FeRuCo8Cu6 (Fmmm)

This crystal was modelled from RuCo4Ni3 (Pmmm; itself made from Ni by substitution) by replacing Ni by Cu, then replacing 50% of the Ru by Fe in an ordered pattern.

How was it computed?
Structure relaxed by PBEsol in the program VASP. Also run on that structure: r2SCAN (VASP). Relaxed separately: the machine-learned potential SevenNet-0.

Computing times, on virtual CPUs of a shared Intel Xeon server
Method | k-points | One run
PBEsol (VASP) | 7×7×7 | not given
r2SCAN (VASP) | 7×7×7 | not given
SevenNet-0 | n/a | under 1 s on 1 CPU
PBEsol+DMFT (w2dynamics) | 8×8×8 | 22 min on 16 CPUs
One run is the wall time to compute the 16-atom cell from scratch, at fixed geometry with those k-points, plus any analysis of its bands, orbitals and charges, which differs between methods. DMFT's k-points and times are for primitive cells, which can have fewer atoms, and one run covers its bands and all the iterations of its loop.

The density of states is a broadened average over interpolated bands, and can be 20% or more from the value at the Fermi level itself. Bulk FeRuCo8Cu6 was computed with parallel spins. At its relaxed geometry under PBEsol, one antiparallel start ends about 105 meV per magnetic atom higher, and no other order was tried.

Where are the atoms?
data_FeRuCo8Cu6
_symmetry_space_group_name_H-M 'Fmmm'
_symmetry_Int_Tables_number 69
_cell_length_a 7.01
_cell_length_b 7.213
_cell_length_c 13.979
_cell_angle_alpha 90
_cell_angle_beta 90
_cell_angle_gamma 90
loop_
_atom_site_label
_atom_site_fract_x
_atom_site_fract_y
_atom_site_fract_z
Co1 0.25 0.25 0.25
Co2 0 0.2513 0.1259
Co3 0.25 0.25 0
Cu1 0 0 0.249
Cu2 0.2528 0 0.127
Fe1 0 0 0.5
Ru1 0 0 0

What does the calculation predict?
Property | PBEsol | SevenNet-0 | r2SCAN
Formation energy (eV/atom) | 0.180 | 0.166 | n/a
Spin moment per atom (μB) | 1.04 | n/a | 1.21
Volume per atom (Å³) | 11.04 | 11.58 | n/a
Bulk modulus (GPa) | n/a | 180 | n/a
Density of states within 0.4 eV of E_F (states/eV per atom) | 1.10 | n/a | 0.58

It has no band gap in PBEsol, and the states at the Fermi level are mainly Co d. Dynamical mean-field theory (PBEsol+DMFT in w2dynamics; U = 7.3 eV and J = 0.88 eV on Co d; U = 6.6 eV and J = 0.82 eV on Fe d; U = 4.7 eV and J = 0.62 eV on Ru d) describes the paramagnet at 600 K. Such results depend on U and J. The paramagnet is a metal whose carriers scatter off the localised d electrons of Fe, so no mass enhancement is given. It has unscreened d moments of up to 2.4 μB.

What is known of its stability?
At 0 K, SevenNet-0 finds no imaginary vibration in a supercell of 64 atoms. In PBEsol it is unstable against its elements.